Relaxed structures: MgPbSSe

In MgPbSSe, one S atom in 7 was replaced by Cl, As or Sb. All runs used one cell of 28 atoms, in which the atoms and the lattice relaxed.

Cl substituting for S in MgPbSSe (R3m), 1 in 7, relaxed in PBE (VASP):
{"group": "R3", "cell": {"a": 10.596, "c": 20.804}, "sites": [["Cl", "3a", 0, 0, 0.7768], ["Mg", "3a", 0, 0, 0.4924], ["Mg", "9b", 0.0464, 0.2366, 0.1597], ["Mg", "9b", 0.1322, 0.7182, 0.4979], ["Pb", "3a", 0, 0, 0.0022], ["Pb", "9b", 0.0527, 0.2436, 0.6641], ["Pb", "9b", 0.1437, 0.7139, 0.0014], ["S", "9b", 0.0497, 0.2398, 0.4308], ["S", "9b", 0.1414, 0.7151, 0.7651], ["Se", "3a", 0, 0, 0.239], ["Se", "9b", 0.0447, 0.238, 0.9055], ["Se", "9b", 0.145, 0.7181, 0.2386]]}

As substituting for S in MgPbSSe (R3m), 1 in 7, relaxed in PBE (VASP):
{"group": "R3", "cell": {"a": 10.704, "c": 20.249}, "sites": [["As", "3a", 0, 0, 0.7647], ["Mg", "3a", 0, 0, 0.4945], ["Mg", "9b", 0.0462, 0.2385, 0.1616], ["Mg", "9b", 0.1318, 0.717, 0.496], ["Pb", "3a", 0, 0, 0.0004], ["Pb", "9b", 0.0481, 0.2337, 0.6725], ["Pb", "9b", 0.1445, 0.7176, 0.0001], ["S", "9b", 0.0448, 0.2346, 0.4299], ["S", "9b", 0.1442, 0.7114, 0.7635], ["Se", "3a", 0, 0, 0.2393], ["Se", "9b", 0.0489, 0.2368, 0.9039], ["Se", "9b", 0.1457, 0.7172, 0.2394]]}

Sb substituting for S in MgPbSSe (R3m), 1 in 7, relaxed in PBE (VASP):
{"group": "R3", "cell": {"a": 10.781, "c": 20.329}, "sites": [["Mg", "3a", 0, 0, 0.5061], ["Mg", "9b", 0.0535, 0.7861, 0.1707], ["Mg", "9b", 0.1404, 0.4299, 0.5055], ["Pb", "3a", 0, 0, 0.9998], ["Pb", "9b", 0.051, 0.8122, 0.6667], ["Pb", "9b", 0.1424, 0.4246, 0.9964], ["S", "9b", 0.0411, 0.8107, 0.9033], ["S", "9b", 0.1433, 0.4345, 0.2363], ["Sb", "3a", 0, 0, 0.2313], ["Se", "3a", 0, 0, 0.7605], ["Se", "9b", 0.0532, 0.816, 0.4258], ["Se", "9b", 0.1466, 0.4292, 0.7628]]}
